Sn4Zn4SeSTe6 (P-1)

Sn4Zn4SeSTe6 was modelled from Sn2Ge2SeTe3 (C2/m; itself made from GeTe by substitution) by replacing 50% of the Se by S in an ordered pattern, then replacing Ge by Zn.

Method
VASP relaxed the cell in r2SCAN, with PBE PAW potentials (S, Zn, Se, Sn_d, Te), a 500 eV cutoff, Gaussian smearing of 0.1 eV. A copy was also relaxed with PBEsol (VASP) and the machine-learned potential PET-MAD-S 1.6.

Computing times, on virtual CPUs of a shared Intel Xeon server
Method | k-points | One run
r2SCAN (VASP) | 4×4×4 | not given
r2SCAN (GPAW) | 4×4×4 | 35 min on 8 CPUs
PBEsol (VASP) | 4×4×4 | not given
HSE06 (VASP) | 2×2×2 | not given
PET-MAD-S 1.6 | n/a | under 1 s on 1 CPU
One run is the wall time to compute the 16-atom cell from scratch, at fixed geometry with those k-points, plus any analysis of its bands, orbitals and charges, which differs between methods.

A machine-learned potential finds that this structure, once disturbed, distorts and gains at least 47 meV per atom. The formation energy's elemental references include the S8 molecule. The density of states is a broadened average over interpolated bands, and can be 20% or more from the value at the Fermi level itself.

Structure
data_Sn4Zn4SeSTe6
_symmetry_space_group_name_H-M 'P-1'
_symmetry_Int_Tables_number 2
_cell_length_a 7.381
_cell_length_b 8.206
_cell_length_c 8.491
_cell_angle_alpha 61.31
_cell_angle_beta 78.9
_cell_angle_gamma 73.97
loop_
_atom_site_label
_atom_site_fract_x
_atom_site_fract_y
_atom_site_fract_z
Zn1 0.1853 0.1042 0.6988
Zn2 0.1967 0.6097 0.6831
S1 0 0 0
Se1 0 0.5 0
Sn1 0.2604 0.1207 0.1218
Sn2 0.2643 0.6248 0.1221
Te1 0 0 0.5
Te2 0 0.5 0.5
Te3 0.5467 0.233 0.2587
Te4 0.4503 0.2658 0.7382

Properties
Property | r2SCAN | PBEsol | PET-MAD-S 1.6
Formation energy (eV/atom) | −0.274 | −0.248 | −0.294
Volume per atom (Å³) | 27.03 | 25.68 | 26.86
Bulk modulus (GPa) | n/a | n/a | 39
Density of states within 0.4 eV of E_F (states/eV per atom) | 0.24 | 0.28 | n/a

It has no band gap in r2SCAN.

Stability
At 0 K, PET-MAD-S 1.6 finds it unstable, with imaginary vibration at the zone centre (down to 76i cm⁻¹).